Relaxed structures: ZrPt3Si4

In strained ZrPt3Si4, one Zr atom in 4 was replaced by Nb or Ta. All runs used one cell of 32 atoms, in which the atoms and the lattice normal to the strained plane relaxed.

ZrPt3Si4 (Pm), under -3% of biaxial strain in the (001) plane (on the ordered crystal's own axes), relaxed in PBEsol (VASP):
{"group": "Pm", "cell": {"a": 5.517, "b": 3.515, "c": 6.426, "beta": 90.18}, "sites": [["Pt", "1a", 0.0135, 0, 0.8037], ["Pt", "1a", 0.5023, 0, 0.68], ["Pt", "1b", 0.9981, 0.5, 0.2062], ["Si", "1a", 0.1487, 0, 0.4309], ["Si", "1a", 0.6835, 0, 0.0488], ["Si", "1b", 0.3321, 0.5, 0.9228], ["Si", "1b", 0.8277, 0.5, 0.5969], ["Zr", "1b", 0.4942, 0.5, 0.3107]]}

Nb substituting for Zr in ZrPt3Si4 (Pm), under -3% of biaxial strain in the (001) plane (on the ordered crystal's own axes), 1 in 4, relaxed in PBEsol (VASP):
32
Lattice="-5.5286 0 -6.4046 5.5047 0 -6.3667 5.5167 -7.0308 0.0189" pbc="T T T"
Zr 2.684 -5.273 -10.773
Zr 2.694 -1.706 -10.746
Si 6.394 -6.874 -10.025
Si 0.804 -3.505 -10.03
Si 4.512 -5.273 -8.967
Si 4.61 -1.784 -8.922
Si -0.906 -1.731 -8.941
Pt 2.756 -3.481 -8.398
Pt 2.773 -0.062 -8.4
Pt -2.761 -0.035 -8.417
Pt 0.045 -3.588 -7.666
Pt 5.579 -6.979 -7.622
Pt 5.579 -3.567 -7.622
Si 7.373 -5.273 -6.874
Si 1.778 -1.767 -6.853
Si -3.739 -1.748 -6.872
Si 1.846 -5.273 -6.844
Si -1.784 -3.484 -6.072
Si 3.732 -0.031 -6.053
Si 3.777 -6.992 -6.016
Si 3.777 -3.554 -6.016
Pt -0.104 -5.273 -5.183
Pt 5.534 -5.273 -5.093
Pt -0.031 -1.813 -5
Pt 5.486 -1.702 -4.982
Nb 2.715 -5.273 -4.432
Zr 2.706 -1.809 -4.361
Si 0.889 -3.672 -3.658
Si 0.816 -0.011 -3.645
Si 4.464 -5.273 -2.687
Pt 2.785 -3.453 -2.015
Pt 5.573 -6.958 -1.262

Ta substituting for Zr in ZrPt3Si4 (Pm), under -3% of biaxial strain in the (001) plane (on the ordered crystal's own axes), 1 in 4, relaxed in PBEsol (VASP):
32
Lattice="-5.5266 0 -6.403 5.5067 0 -6.3685 5.5166 -7.0308 0.0172" pbc="T T T"
Zr 2.696 -5.273 -10.77
Zr 2.695 -1.707 -10.747
Si 6.387 -6.881 -10.026
Si 0.811 -3.507 -10.031
Si 4.515 -5.273 -8.959
Si 4.609 -1.783 -8.927
Si -0.908 -1.733 -8.944
Pt 2.758 -3.479 -8.393
Pt 2.773 -0.051 -8.405
Pt -2.759 -0.036 -8.411
Pt 0.044 -3.582 -7.667
Pt 5.582 -6.984 -7.623
Pt 5.582 -3.563 -7.623
Si 1.851 -5.273 -6.852
Si 7.371 -5.273 -6.868
Si -3.733 -1.753 -6.871
Si 1.784 -1.763 -6.854
Si -1.782 -3.485 -6.071
Si 3.734 -0.031 -6.053
Si 3.778 -7 -6.019
Si 3.778 -3.546 -6.019
Pt -0.089 -5.273 -5.189
Pt 5.531 -5.273 -5.09
Pt -0.029 -1.81 -5.007
Pt 5.487 -1.705 -4.99
Ta 2.721 -5.273 -4.438
Zr 2.705 -1.809 -4.361
Si 0.88 -3.665 -3.658
Si 0.82 -0.009 -3.645
Si 4.475 -5.273 -2.681
Pt 2.783 -3.464 -2.02
Pt 5.571 -6.964 -1.264
